Relaxed structures: Hf3Te2

In Hf3Te2, one Hf atom in 15 (10-fold site) was replaced by Zn, Rh or Gd. All runs used one cell of 25 atoms, in which the atoms and the lattice relaxed.

Hf3Te2 (I4/mmm), relaxed in rVV10 (our DFT code):
{"group": "I4/mmm", "cell": {"a": 3.724, "c": 18.485}, "sites": [["Hf", "2a", 0, 0, 0], ["Hf", "4e", 0, 0, 0.4079], ["Te", "4e", 0, 0, 0.1663]]}

Zn substituting for Hf (10-fold site) in Hf3Te2 (I4/mmm), 1 in 15, relaxed in rVV10 (our DFT code):
{"group": "I4/m", "cell": {"a": 8.302, "c": 18.434}, "sites": [["Hf", "4e", 0, 0, 0.4048], ["Hf", "8h", 0.088, 0.2924, 0.5], ["Hf", "16i", 0.0993, 0.2953, 0.0883], ["Te", "4e", 0, 0, 0.1676], ["Te", "16i", 0.1, 0.3026, 0.334], ["Zn", "2a", 0, 0, 0]]}

Zn substituting for Hf (10-fold site) in Hf3Te2 (I4/mmm), 1 in 15, relaxed in BEEF-vdW (VASP):
{"group": "I4/m", "cell": {"a": 8.269, "c": 18.691}, "sites": [["Hf", "4e", 0, 0, 0.4065], ["Hf", "8h", 0.088, 0.2919, 0.5], ["Hf", "16i", 0.0994, 0.2956, 0.0867], ["Te", "4e", 0, 0, 0.1643], ["Te", "16i", 0.1, 0.3026, 0.3373], ["Zn", "2a", 0, 0, 0]]}

Zn substituting for Hf (10-fold site) in Hf3Te2 (I4/mmm), 1 in 15, relaxed in r2SCAN+D3(BJ) (our DFT code):
{"group": "I4/m", "cell": {"a": 8.208, "c": 18.092}, "sites": [["Hf", "4e", 0, 0, 0.4033], ["Hf", "8h", 0.0878, 0.2929, 0.5], ["Hf", "16i", 0.0995, 0.2958, 0.0901], ["Te", "4e", 0, 0, 0.1669], ["Te", "16i", 0.1004, 0.3027, 0.334], ["Zn", "2a", 0, 0, 0]]}

Rh substituting for Hf (10-fold site) in Hf3Te2 (I4/mmm), 1 in 15, relaxed in rVV10 (our DFT code):
{"group": "I4/m", "cell": {"a": 8.22, "c": 18.733}, "sites": [["Hf", "4e", 0, 0, 0.4065], ["Hf", "8h", 0.0843, 0.2973, 0.5], ["Hf", "16i", 0.0979, 0.2853, 0.0876], ["Rh", "2a", 0, 0, 0], ["Te", "4e", 0, 0, 0.1773], ["Te", "16i", 0.0959, 0.3041, 0.3361]]}

Rh substituting for Hf (10-fold site) in Hf3Te2 (I4/mmm), 1 in 15, relaxed in BEEF-vdW (VASP):
{"group": "I4/m", "cell": {"a": 8.184, "c": 19.019}, "sites": [["Hf", "4e", 0, 0, 0.4086], ["Hf", "8h", 0.0839, 0.2974, 0.5], ["Hf", "16i", 0.0979, 0.2851, 0.086], ["Rh", "2a", 0, 0, 0], ["Te", "4e", 0, 0, 0.174], ["Te", "16i", 0.0954, 0.3039, 0.3396]]}

Rh substituting for Hf (10-fold site) in Hf3Te2 (I4/mmm), 1 in 15, relaxed in r2SCAN+D3(BJ) (our DFT code):
{"group": "I4/m", "cell": {"a": 8.136, "c": 18.327}, "sites": [["Hf", "4e", 0, 0, 0.4044], ["Hf", "8h", 0.0843, 0.2965, 0.5], ["Hf", "16i", 0.098, 0.2864, 0.0892], ["Rh", "2a", 0, 0, 0], ["Te", "4e", 0, 0, 0.1762], ["Te", "16i", 0.0966, 0.3042, 0.3358]]}

Gd substituting for Hf (10-fold site) in Hf3Te2 (I4/mmm), 1 in 15, spin-polarized, relaxed in rVV10 (our DFT code):
{"group": "I4/m", "cell": {"a": 8.358, "c": 18.588}, "sites": [["Gd", "2a", 0, 0, 0], ["Hf", "4e", 0, 0, 0.4077], ["Hf", "8h", 0.0984, 0.3012, 0.5], ["Hf", "16i", 0.1012, 0.3025, 0.0942], ["Te", "4e", 0, 0, 0.1692], ["Te", "16i", 0.0995, 0.2994, 0.3336]]}

Gd substituting for Hf (10-fold site) in Hf3Te2 (I4/mmm), 1 in 15, spin-polarized, relaxed in r2SCAN+D3(BJ) (our DFT code):
{"group": "I4/m", "cell": {"a": 8.266, "c": 18.288}, "sites": [["Gd", "2a", 0, 0, 0], ["Hf", "4e", 0, 0, 0.4057], ["Hf", "8h", 0.0974, 0.3017, 0.5], ["Hf", "16i", 0.1012, 0.3018, 0.0962], ["Te", "4e", 0, 0, 0.1696], ["Te", "16i", 0.0993, 0.2995, 0.334]]}
